Computed properties of VPdCoNi (Pmmm)

VPdCoNi was modelled from VRuCoPt (Pmmm) by replacing Pt by Ni, then replacing Ru by Pd.

VASP relaxed the cell in PBEsol, with PBE PAW potentials (V_sv, Co, Ni, Pd), a 500 eV cutoff, Gaussian smearing of 0.1 eV. That geometry also served for the hybrid HSE06 (our DFT code). A copy was also relaxed with the machine-learned potential MACE-MPA-0 and r2SCAN (our DFT code).

Computing times, on virtual CPUs of a shared AMD EPYC server
Method | k-points | One run
PBEsol (VASP) | 11×12×11 | not given
r2SCAN (our DFT code) | 11×12×11 | 1.8 min on 1 CPU
HISS (our DFT code) | 9×10×9 | 48 s on 4 CPUs
HSE06 (our DFT code) | 9×10×9 | 46 s on 4 CPUs
RPA@PBEsol (VASP) | n/a | not given
MACE-MPA-0 | n/a | under 1 s on 1 CPU
PBEsol+DMFT (w2dynamics) | 16×16×14 | not given
One run is the wall time to compute the 4-atom cell from scratch, at fixed geometry with those k-points, plus any analysis of its bands, orbitals and charges, which differs between methods. The RPA's time for a cell covers about twenty starts of its program, on the primitive cell and several k-meshes, which count as one run. DMFT's k-points and times are for primitive cells, which can have fewer atoms, and one run covers its bands and all the iterations of its loop.

The properties listed below are for a state with no moment on Co or Ni. HSE06 tends to make a metal's bands too wide and its moments too large, so a GGA is often nearer to measurement. The density of states is a broadened average over interpolated bands, and can be 20% or more from the value at the Fermi level itself.

The crystal is orthorhombic (Pmmm). Its primitive cell in extended XYZ format, in Å:
4
Lattice="3.7259 0 0 0 3.585 0 0 0 3.5265" pbc="T T T"
V 0 0 0
Co 0 1.792 1.763
Pd 1.863 1.792 0
Ni 1.863 0 1.763

Property | Method and value
Formation energy (eV/atom) | PBEsol gives −0.163, MACE-MPA-0 gives −0.118, r2SCAN gives −0.048
Volume per atom (Å³) | PBEsol gives 11.78, MACE-MPA-0 gives 12.43, r2SCAN gives 11.93
Bulk modulus (GPa) | MACE-MPA-0 gives 205
Density of states at E_F (states/eV per atom) | PBEsol gives 0.92, HSE06 gives 0.33, r2SCAN gives 0.80
Shear modulus (GPa) | MACE-MPA-0 gives 116
Debye temperature from elasticity (K) | MACE-MPA-0 gives 507

It has no band gap in PBEsol, and the states at the Fermi level are mainly V d and Co d. It has none in HISS or HSE06 either. LDA in our DFT code disagrees on the bulk modulus, giving 265 GPa. Dynamical mean-field theory (PBEsol+DMFT in w2dynamics; U = 7.3 eV and J = 0.88 eV on Co d; U = 8.5 eV and J = 0.93 eV on Ni d; U = 5.1 eV and J = 0.7 eV on Pd d; U = 4.9 eV and J = 0.64 eV on V d) describes the paramagnet at 600 K. Such results depend on U and J. The paramagnet is a Fermi liquid. It has a mass enhancement of 1.5 and no large unscreened d moment.

At 0 K, PBEsol finds no imaginary vibration at the zone centre, though MACE-MPA-0 finds it unstable, with imaginary vibration in a supercell of 32 atoms (down to 53i cm⁻¹). The RPA's numerical error is about 5 meV per atom in a crystal with a clear gap and 15 in one without (40 in a magnetic metal), or at times three times that, so it doesn't resolve smaller differences. Its formation energies count from magnetic elements whose own energies can be 0.1 to 0.2 eV per atom off. In RPA@PBEsol (VASP), at the PBEsol geometry and so with some strain energy, this crystal's formation energy from the elements is −0.130 eV/atom.